Relaxed structures: TiSnS2Se2

Biaxial strain was applied to TiSnS2Se2 in the (100) plane. Positive strain is tensile. Indices refer to the conventional cell of the ordered crystal (P2/m). The atoms and the rest of the lattice relaxed, so that the only stress is the imposed one.

TiSnS2Se2 (P2/m), -1% biaxial strain in the (100) plane, relaxed in PBE+D3(BJ) (VASP):
{"group": "P2/m", "cell": {"a": 5.855, "b": 3.522, "c": 6.332, "beta": 91.08}, "sites": [["S", "2n", 0.2443, 0.5, 0.1921], ["Se", "2m", 0.2727, 0, 0.6584], ["Sn", "1a", 0, 0, 0], ["Ti", "1f", 0, 0.5, 0.5]]}

TiSnS2Se2 (P2/m), -2% biaxial strain in the (100) plane, relaxed in PBE+D3(BJ) (VASP):
{"group": "P2/m", "cell": {"a": 5.944, "b": 3.487, "c": 6.268, "beta": 90.92}, "sites": [["S", "2n", 0.2434, 0.5, 0.1912], ["Se", "2m", 0.2717, 0, 0.6582], ["Sn", "1a", 0, 0, 0], ["Ti", "1f", 0, 0.5, 0.5]]}

TiSnS2Se2 (P2/m), -3% biaxial strain in the (100) plane, relaxed in PBE+D3(BJ) (VASP):
{"group": "P2/m", "cell": {"a": 5.992, "b": 3.451, "c": 6.204, "beta": 90.8}, "sites": [["S", "2n", 0.244, 0.5, 0.1908], ["Se", "2m", 0.272, 0, 0.6581], ["Sn", "1a", 0, 0, 0], ["Ti", "1f", 0, 0.5, 0.5]]}

TiSnS2Se2 (P2/m), -3% biaxial strain in the (100) plane, other dimensions held, relaxed in PBE+D3(BJ) (VASP):
{"group": "P2/m", "cell": {"a": 5.784, "b": 3.451, "c": 6.204, "beta": 91.12}, "sites": [["S", "2n", 0.2516, 0.5, 0.1917], ["Se", "2m", 0.2795, 0, 0.6593], ["Sn", "1a", 0, 0, 0], ["Ti", "1f", 0, 0.5, 0.5]]}
